Relaxed structures: LiTaO3

Films of LiTaO3 with (11-20) faces were cut to different thicknesses. Each has the bulk's composition, and bare surfaces. The in-plane lattice was held at the bulk's, and all atoms relaxed.

The (11-20) surface of LiTaO3 (R3c), 10.3 Å film, relaxed in PBEsol (Quantum ESPRESSO):
40
Lattice="7.5019 -0.0009 0 -0.4603 5.4458 0 0 0 22.7326" pbc="T T F"
O 6.822 1.01 6.522
O 3.275 4.636 6.564
O 1.605 2.512 6.838
Li 5.127 5.13 6.833
Li 2.138 0.2 7.165
Ta 7.269 2.463 7.477
O 5.329 3.099 7.467
Ta 3.355 3.109 7.57
O 0.085 4.451 8.298
O 3.277 1.197 8.429
O 0.122 1.767 9.17
O 2.886 3.855 9.206
O 5.626 0.134 9.517
Ta -0.41 5.25 9.919
Ta 3.771 0.244 10.029
Li 1.793 2.426 10.216
Li 5.875 2.166 10.363
O 1.827 0.21 10.618
O 3.979 1.881 11.02
O 6.728 3.777 11.044
O 6.958 1.054 11.689
O 3.749 4.604 11.713
O 1.597 2.932 12.115
Li 5.645 4.889 12.37
Li 1.563 5.149 12.516
Ta 3.541 2.966 12.704
Ta -0.18 2.527 12.814
O 5.395 2.857 13.216
O 3.116 1.133 13.526
O -0.109 4.49 13.563
O 3.047 3.92 14.304
O 0.316 1.728 14.434
Ta 3.586 0.386 15.162
O 5.559 0.376 15.265
Ta 7.039 5.186 15.256
Li 1.908 2.923 15.567
Li 5.357 2.407 15.9
O 1.375 5.235 15.895
O 3.505 1.913 16.169
O 6.592 3.733 16.211
